Relaxed structures: CrPt6In

One point defect at a time was put into CrPt6In: Cr-on-Pt antisite (next to 4 Cr and 8 Pt); C interstitial. The perfect cell has 32 atoms. Its lattice was held, and the atoms relaxed.

A neutral Cr-on-Pt antisite (next to 4 Cr and 8 Pt) in CrPt6In (P4/mmm), 32-atom cell, spin-polarized, relaxed in PBEsol (doubtful):
{"group": "I4/mmm", "cell": {"a": 7.845, "c": 15.763}, "sites": [["Cr", "2b", 0, 0, 0.5], ["Cr", "8h", 0.2476, 0.2476, 0.5], ["In", "8f", 0.25, 0.25, 0.25], ["Pt", "2a", 0, 0, 0], ["Pt", "4c", 0, 0.5, 0], ["Pt", "4d", 0, 0.5, 0.25], ["Pt", "4e", 0, 0, 0.2511], ["Pt", "16n", 0, 0.2473, 0.3848], ["Pt", "16n", 0, 0.2505, 0.1183]]}

A neutral Cr-on-Pt antisite (next to 4 Cr and 8 Pt) in CrPt6In (P4/mmm), 32-atom cell, spin-polarized, relaxed in r2SCAN (doubtful):
{"group": "I4/mmm", "cell": {"a": 7.908, "c": 15.857}, "sites": [["Cr", "2b", 0, 0, 0.5], ["Cr", "8h", 0.2448, 0.2448, 0], ["In", "8f", 0.25, 0.25, 0.25], ["Pt", "2a", 0, 0, 0], ["Pt", "4c", 0, 0.5, 0], ["Pt", "4d", 0, 0.5, 0.25], ["Pt", "4e", 0, 0, 0.2522], ["Pt", "16n", 0, 0.2468, 0.3842], ["Pt", "16n", 0, 0.2505, 0.1202]]}

A neutral C interstitial in CrPt6In (P4/mmm), 32-atom cell, spin-polarized, relaxed in PBEsol:
{"group": "Immm", "cell": {"a": 7.845, "b": 7.845, "c": 15.763}, "sites": [["C", "2a", 0, 0, 0], ["Cr", "4g", 0, 0.2567, 0], ["Cr", "4h", 0, 0.2482, 0.5], ["In", "8l", 0, 0.2526, 0.251], ["Pt", "4e", 0.2409, 0.5, 0.5], ["Pt", "4f", 0.2474, 0.5, 0], ["Pt", "4i", 0, 0, 0.1287], ["Pt", "4i", 0, 0, 0.3824], ["Pt", "4j", 0, 0.5, 0.1202], ["Pt", "4j", 0, 0.5, 0.3801], ["Pt", "8m", 0.2497, 0.5, 0.2488], ["Pt", "16o", 0.2479, 0.2482, 0.3806]]}

A neutral C interstitial in CrPt6In (P4/mmm), 32-atom cell, spin-polarized, relaxed in r2SCAN:
{"group": "Immm", "cell": {"a": 7.908, "b": 7.908, "c": 15.857}, "sites": [["C", "2a", 0, 0, 0], ["Cr", "4g", 0, 0.2576, 0], ["Cr", "4h", 0, 0.2473, 0.5], ["In", "8l", 0, 0.2531, 0.2514], ["Pt", "4e", 0.2418, 0.5, 0.5], ["Pt", "4f", 0.2477, 0.5, 0], ["Pt", "4i", 0, 0, 0.1292], ["Pt", "4i", 0, 0, 0.3815], ["Pt", "4j", 0, 0.5, 0.1222], ["Pt", "4j", 0, 0.5, 0.38], ["Pt", "8m", 0.2496, 0, 0.2509], ["Pt", "16o", 0.25, 0.2517, 0.1206]]}
